Trigonal HfNbMoN3 from first principles

The starting structure is that of MoN (P6_3/mmc), with 1/3 of the Mo replaced by Hf and 1/3 of the Mo replaced by Nb in one ordered arrangement.

Structure relaxed by r2SCAN in our DFT code. Relaxed separately: the hybrid HSE06 (our DFT code) and PBEsol (our DFT code).

Computing times, on virtual CPUs of a shared AMD EPYC server
Method | k-points | One run
r2SCAN (our DFT code) | 7×7×6 | 58 s on 1 CPU
r2SCAN (GPAW) | 7×7×6 | not given
PBEsol (our DFT code) | 7×7×6 | 37 s on 1 CPU
r2SCAN+rVV10 (our DFT code) | 7×7×6 | 41 s on 1 CPU
HISS (our DFT code) | 7×7×6 | 52 s on 8 CPUs
HSE06 (our DFT code) | 7×7×6 | 52 s on 8 CPUs
One run is the wall time to compute the 12-atom cell from scratch, at fixed geometry with those k-points, plus any analysis of its bands, orbitals and charges, which differs between methods.

The resistivity is only the part that phonons cause in a perfect, ordered crystal, by the Boltzmann equation with harmonic phonons and no thermal expansion. In tests, half of 74 compounds measured 1.1 to 2 times r2SCAN's value, or 1.2 to 2.1 times PBEsol's, in part from their defects. A quarter measured more, carbides often several times as much, and a few about a third less than was computed. Spin-orbit coupling is left out, and can matter with Hf: in tests with Ta, W, Re, Ir and Pt, leaving it out put the resistivity 4 to 36% low. The mean over directions is the inverse of the mean conductivity, and is near a polycrystal's value. HSE06 tends to make a metal's bands too wide and its moments too large, so a GGA is often nearer to measurement.

Trigonal, P312 (No. 149), with a = 5.103 Å, c = 5.791 Å
N 6l (0.0008, 0.3355, 0.250)
Nb 1c (1/3, 2/3, 0), 1f (2/3, 1/3, 1/2)
Mo 1a (0, 0, 0), 1d (1/3, 2/3, 1/2)
Hf 1b (0, 0, 1/2), 1e (2/3, 1/3, 0)

At 0 K, PBEsol finds no imaginary vibration in a supercell of 96 atoms.

Property | Method and value
Formation energy (eV/atom) | r2SCAN gives −1.096, HSE06 gives −0.996, PBEsol gives −1.136
Volume per atom (Å³) | r2SCAN gives 10.88, HSE06 gives 10.72, PBEsol gives 10.67
Resistivity from phonons at 300 K (mean over directions), in μΩ cm | PBEsol gives 22.0
Bulk modulus (GPa) | PBEsol gives 320

It has no band gap in r2SCAN, and the states at the Fermi level are mainly Nb d and Mo d. It has none in HISS or HSE06 either.